Monoclinic InAl3N2Sb2 from first principles

This crystal was built from GaAl3N2As2 (Cm; itself made from AlN by substitution) by replacing Ga by In, then replacing As by Sb.

The geometry is from r2SCAN (500 eV cutoff) under symmetry constraints. Values from the hybrid HSE06, PBEsol and the hybrid HSEsol follow a separate relaxation.

Computing times, on virtual CPUs of a shared Intel Xeon server
Method | k-points | One run
r2SCAN | 11×7×11 | 6.4 min on 2 CPUs
PBEsol | 11×7×11 | 2.3 min on 2 CPUs
r2SCAN+SOC | 11×7×11 | 5.4 min on 4 CPUs
HSE06 | 9×6×9 | 2.8 min on 8 CPUs
HSEsol | 9×6×9 | 2.7 min on 8 CPUs
One run is the wall time to compute the 8-atom cell from scratch, at fixed geometry with those k-points, plus any analysis of its bands, orbitals and charges, which differs between methods.

An atom moved by 0.9 Å as the cell relaxed, so its bonds may not be those that it was built with. The cell's proportions changed by 42% as it relaxed. A machine-learned potential finds that this structure, once disturbed, distorts and gains at least 20 meV per atom. HSE06 tends to make a metal's bands too wide and its moments too large, so a GGA is often nearer to measurement. HSEsol tends to make a metal's bands too wide and its moments too large, so a GGA is often nearer to measurement. HSEsol is HSE06's screened hybrid on PBEsol in place of PBE. The density of states is a broadened average over interpolated bands, and can be 20% or more from the value at the Fermi level itself.

Monoclinic, Cm (No. 8), with a = 15.253 Å, b = 3.081 Å, c = 7.995 Å, β = 120.1°
N 2a (0.6445, 0, 0.964), 2a (0.9596, 0, 0.634)
Al 2a (0.2167, 0, 0.049), 2a (0.8277, 0, 0.423), 2a (0.5117, 0, 0.781)
In 2a (0.0003, 0, 0.379)
Sb 2a (0.3800, 0, 0.968), 2a (0.2195, 0, 0.563)

At 0 K, r2SCAN finds no imaginary vibration at the zone centre, though PBEsol finds it unstable against strain.

Method | Formation energy (eV/atom) | Volume per atom (Å³) | Density of states at E_F (states/eV per atom) | Highest phonon at Γ (cm⁻¹)
r2SCAN | −0.378 | 20.32 | 0.21 | 823
HSE06 | −0.316 | 20.53 | 0.11 | n/a
PBEsol | −0.312 | 19.88 | 0.25 | 804
HSEsol | n/a | 19.92 | 0.12 | n/a

It has no band gap in r2SCAN. It has none in HSE06 or HSEsol either. The machine-learned potential MACE-MPA-0 has no result, as it relaxes the parent to another structure.